Relaxed structures: Mn2As2O7

In Mn2As2O7, every Mn atom was replaced by Fe or Zn. Each began in the structure of Mn2As2O7, and the atoms and the lattice relaxed within its symmetry.

Mn2As2O7 (C2/m), spin-polarized, not the ground state, relaxed in PBEsol:
{"group": "C2/m", "cell": {"a": 6.683, "b": 8.72, "c": 4.835, "beta": 102.64}, "sites": [["As", "4i", 0.2349, 0, 0.403], ["Mn", "4g", 0, 0.3067, 0], ["O", "2c", 0, 0, 0.5], ["O", "4i", 0.0985, 0.5, 0.2761], ["O", "8j", 0.2353, 0.1623, 0.2108]]}

Fe2As2O7 (C2/m), spin-polarized, relaxed in PBEsol (doubtful):
{"group": "C2/m", "cell": {"a": 6.272, "b": 8.455, "c": 5.034, "beta": 100.49}, "sites": [["As", "4i", 0.2481, 0, 0.394], ["Fe", "4g", 0, 0.3166, 0], ["O", "2c", 0, 0, 0.5], ["O", "4i", 0.0836, 0.5, 0.2803], ["O", "8j", 0.2345, 0.1709, 0.2033]]}

Fe2As2O7 (C2/m), spin-polarized, relaxed in r2SCAN (doubtful: it relaxed to a cell whose proportions differ from the given one's by over 8%):
{"group": "C2/m", "cell": {"a": 6.597, "b": 8.634, "c": 4.757, "beta": 100.8}, "sites": [["As", "4i", 0.2384, 0, 0.4044], ["Fe", "4g", 0, 0.3088, 0], ["O", "2c", 0, 0, 0.5], ["O", "4i", 0.103, 0.5, 0.2737], ["O", "8j", 0.2424, 0.1632, 0.2121]]}

Fe2As2O7 (C2/m), spin-polarized, relaxed in HSE06 (doubtful: it relaxed to a cell whose proportions differ from the given one's by over 8%):
{"group": "C2/m", "cell": {"a": 6.618, "b": 8.739, "c": 4.747, "beta": 101.52}, "sites": [["As", "4i", 0.2356, 0, 0.4024], ["Fe", "4g", 0, 0.309, 0], ["O", "2c", 0, 0, 0.5], ["O", "4i", 0.1031, 0.5, 0.2773], ["O", "8j", 0.2384, 0.1598, 0.2091]]}

Zn2As2O7 (C2/m), unstable to distortion according to a learned potential, relaxed in HSE06:
{"group": "C2/m", "cell": {"a": 6.688, "b": 8.491, "c": 4.806, "beta": 104.91}, "sites": [["As", "4i", 0.2287, 0, 0.4031], ["O", "2c", 0, 0, 0.5], ["O", "4i", 0.0965, 0.5, 0.2761], ["O", "8j", 0.2293, 0.1639, 0.2119], ["Zn", "4g", 0, 0.3085, 0]]}

Zn2As2O7 (C2/m), held on the lattice of Mn2As2O7, relaxed in PBEsol:
{"group": "C2/m", "cell": {"a": 6.683, "b": 8.72, "c": 4.835, "beta": 102.64}, "sites": [["As", "4i", 0.2342, 0, 0.4007], ["O", "2c", 0, 0, 0.5], ["O", "4i", 0.0968, 0.5, 0.2768], ["O", "8j", 0.2331, 0.1633, 0.2078], ["Zn", "4g", 0, 0.308, 0]]}

Zn2As2O7 (C2/m), held on the lattice of Mn2As2O7, relaxed in r2SCAN:
{"group": "C2/m", "cell": {"a": 6.762, "b": 8.739, "c": 4.82, "beta": 102.84}, "sites": [["As", "4i", 0.2301, 0, 0.4023], ["O", "2c", 0, 0, 0.5], ["O", "4i", 0.1022, 0.5, 0.2778], ["O", "8j", 0.2308, 0.1612, 0.209], ["Zn", "4g", 0, 0.309, 0]]}

Zn2As2O7 (C2/m), held on the lattice of Mn2As2O7, relaxed in HSE06:
{"group": "C2/m", "cell": {"a": 6.761, "b": 8.8, "c": 4.832, "beta": 102.95}, "sites": [["As", "4i", 0.229, 0, 0.4016], ["O", "2c", 0, 0, 0.5], ["O", "4i", 0.1032, 0.5, 0.2807], ["O", "8j", 0.2298, 0.1592, 0.209], ["Zn", "4g", 0, 0.3097, 0]]}
